Relaxed structures: Ba2LaIrO6

Biaxial strain was applied to Ba2LaIrO6 in the (001) plane. Positive strain is tensile. The atoms and the rest of the lattice relaxed, so that the only stress is the imposed one.

Ba2LaIrO6 (C2/m), spin-polarized, relaxed in r2SCAN (VASP):
{"group": "C2/m", "cell": {"a": 10.48, "b": 6.036, "c": 6.113, "beta": 125.29}, "sites": [["Ba", "4i", 0.2476, 0, 0.745], ["Ir", "2d", 0, 0.5, 0.5], ["La", "2a", 0, 0, 0], ["O", "4i", 0.2278, 0.5, 0.776], ["O", "8j", 0.0253, 0.2694, 0.2981]]}

Ba2LaIrO6 (C2/m), spin-polarized, relaxed in PBEsol (Quantum ESPRESSO):
{"group": "C2/m", "cell": {"a": 10.411, "b": 5.997, "c": 6.075, "beta": 125.24}, "sites": [["Ba", "4i", 0.2475, 0, 0.7445], ["Ir", "2d", 0, 0.5, 0.5], ["La", "2a", 0, 0, 0], ["O", "4i", 0.2278, 0.5, 0.7757], ["O", "8j", 0.0254, 0.2694, 0.2986]]}

Ba2LaIrO6 (C2/m), -1% biaxial strain in the (001) plane, spin-polarized, relaxed in r2SCAN (VASP):
{"group": "C2/m", "cell": {"a": 10.375, "b": 5.976, "c": 6.143, "beta": 124.69}, "sites": [["Ba", "4i", 0.2447, 0, 0.7396], ["Ir", "2d", 0, 0.5, 0.5], ["La", "2a", 0, 0, 0], ["O", "4i", 0.2271, 0.5, 0.7772], ["O", "8j", 0.0281, 0.2676, 0.3017]]}

Ba2LaIrO6 (C2/m), -1% biaxial strain in the (001) plane, spin-polarized, relaxed in PBEsol (Quantum ESPRESSO):
{"group": "C2/m", "cell": {"a": 10.307, "b": 5.937, "c": 6.106, "beta": 124.61}, "sites": [["Ba", "4i", 0.2445, 0, 0.7389], ["Ir", "2d", 0, 0.5, 0.5], ["La", "2a", 0, 0, 0], ["O", "4i", 0.2271, 0.5, 0.7769], ["O", "8j", 0.0282, 0.2676, 0.3022]]}

Ba2LaIrO6 (C2/m), -0.5% biaxial strain in the (001) plane, spin-polarized, relaxed in r2SCAN (VASP):
{"group": "C2/m", "cell": {"a": 10.427, "b": 6.006, "c": 6.128, "beta": 124.99}, "sites": [["Ba", "4i", 0.2462, 0, 0.7422], ["Ir", "2d", 0, 0.5, 0.5], ["La", "2a", 0, 0, 0], ["O", "4i", 0.2275, 0.5, 0.7767], ["O", "8j", 0.0268, 0.2685, 0.3]]}

Ba2LaIrO6 (C2/m), -0.5% biaxial strain in the (001) plane, spin-polarized, relaxed in PBEsol (Quantum ESPRESSO):
{"group": "C2/m", "cell": {"a": 10.359, "b": 5.967, "c": 6.09, "beta": 124.93}, "sites": [["Ba", "4i", 0.2459, 0, 0.7416], ["Ir", "2d", 0, 0.5, 0.5], ["La", "2a", 0, 0, 0], ["O", "4i", 0.2275, 0.5, 0.7764], ["O", "8j", 0.0269, 0.2685, 0.3005]]}

Ba2LaIrO6 (C2/m), +0.5% biaxial strain in the (001) plane, spin-polarized, relaxed in r2SCAN (VASP):
{"group": "C2/m", "cell": {"a": 10.497, "b": 6.067, "c": 6.098, "beta": 125.31}, "sites": [["Ba", "4i", 0.2491, 0, 0.7504], ["Ir", "2d", 0, 0.5, 0.5], ["La", "2a", 0, 0, 0], ["O", "4i", 0.2282, 0.5, 0.6814], ["O", "8j", 0.0237, 0.2704, 0.7515]]}

Ba2LaIrO6 (C2/m), +0.5% biaxial strain in the (001) plane, spin-polarized, relaxed in PBEsol (Quantum ESPRESSO):
{"group": "C2/m", "cell": {"a": 10.436, "b": 6.027, "c": 6.06, "beta": 125.34}, "sites": [["Ba", "4i", 0.249, 0, 0.7507], ["Ir", "2d", 0, 0.5, 0.5], ["La", "2a", 0, 0, 0], ["O", "4i", 0.2281, 0.5, 0.6815], ["O", "8j", 0.0239, 0.2703, 0.7512]]}

Ba2LaIrO6 (C2/m), +1% biaxial strain in the (001) plane, spin-polarized, relaxed in r2SCAN (VASP):
{"group": "C2/m", "cell": {"a": 10.447, "b": 6.097, "c": 6.083, "beta": 124.81}, "sites": [["Ba", "4i", 0.2493, 0.5, 0.2494], ["Ir", "2d", 0, 0.5, 0.5], ["La", "2a", 0, 0, 0], ["O", "4i", 0.2285, 0.5, 0.6836], ["O", "8j", 0.022, 0.2713, 0.7503]]}

Ba2LaIrO6 (C2/m), +1% biaxial strain in the (001) plane, spin-polarized, relaxed in PBEsol (Quantum ESPRESSO):
{"group": "C2/m", "cell": {"a": 10.384, "b": 6.057, "c": 6.045, "beta": 124.83}, "sites": [["Ba", "4i", 0.2494, 0.5, 0.2491], ["Ir", "2d", 0, 0.5, 0.5], ["La", "2a", 0, 0, 0], ["O", "4i", 0.2284, 0.5, 0.6832], ["O", "8j", 0.0222, 0.2712, 0.7502]]}

Ba2LaIrO6 (C2/m), +1% biaxial strain in the (001) plane, other dimensions held, spin-polarized, relaxed in r2SCAN (VASP):
{"group": "C2/m", "cell": {"a": 10.558, "b": 6.097, "c": 6.133, "beta": 125.36}, "sites": [["Ba", "4i", 0.2489, 0, 0.75], ["Ir", "2d", 0, 0.5, 0.5], ["La", "2a", 0, 0, 0], ["O", "4i", 0.2279, 0.5, 0.6838], ["O", "8j", 0.0224, 0.2706, 0.7498]]}

Ba2LaIrO6 (C2/m), +1% biaxial strain in the (001) plane, other dimensions held, spin-polarized, relaxed in PBEsol (Quantum ESPRESSO):
{"group": "C2/m", "cell": {"a": 10.501, "b": 6.057, "c": 6.095, "beta": 125.4}, "sites": [["Ba", "4i", 0.2486, 0, 0.7502], ["Ir", "2d", 0, 0.5, 0.5], ["La", "2a", 0, 0, 0], ["O", "4i", 0.2279, 0.5, 0.6837], ["O", "8j", 0.0226, 0.2705, 0.7497]]}
